Relaxed structures: Pb2ZrTiO6

In Pb2ZrTiO6, every Zr atom was replaced by Sn or Hf. Each began in the structure of Pb2ZrTiO6, and the atoms and the lattice relaxed within its symmetry.

Pb2ZrTiO6 (Imm2), relaxed in PBEsol+U (SIESTA):
{"group": "Imm2", "cell": {"a": 5.719, "b": 8.086, "c": 5.78}, "sites": [["O", "4c", 0.2357, 0, 0.2217], ["O", "4c", 0.2481, 0.5, 0.2069], ["O", "4d", 0, 0.2434, 0.4573], ["Pb", "4d", 0, 0.2507, 0.0194], ["Ti", "2a", 0, 0, 0.4865], ["Zr", "2b", 0, 0.5, 0.489]]}

Pb2SnTiO6 (Imm2), relaxed in PBEsol+U (SIESTA):
{"group": "Imm2", "cell": {"a": 5.716, "b": 8.061, "c": 5.731}, "sites": [["O", "4c", 0.2306, 0, 0.2184], ["O", "4c", 0.2494, 0.5, 0.2114], ["O", "4d", 0, 0.2438, 0.4586], ["Pb", "4d", 0, 0.2436, 0.0176], ["Sn", "2b", 0, 0.5, 0.4854], ["Ti", "2a", 0, 0, 0.4887]]}

Pb2HfTiO6 (Imm2), relaxed in PBEsol+U (SIESTA):
{"group": "Imm2", "cell": {"a": 5.697, "b": 8.06, "c": 5.735}, "sites": [["Hf", "2b", 0, 0.5, 0.4861], ["O", "4c", 0.2377, 0, 0.2227], ["O", "4c", 0.2488, 0.5, 0.2112], ["O", "4d", 0, 0.2445, 0.4611], ["Pb", "4d", 0, 0.2497, 0.0124], ["Ti", "2a", 0, 0, 0.4849]]}
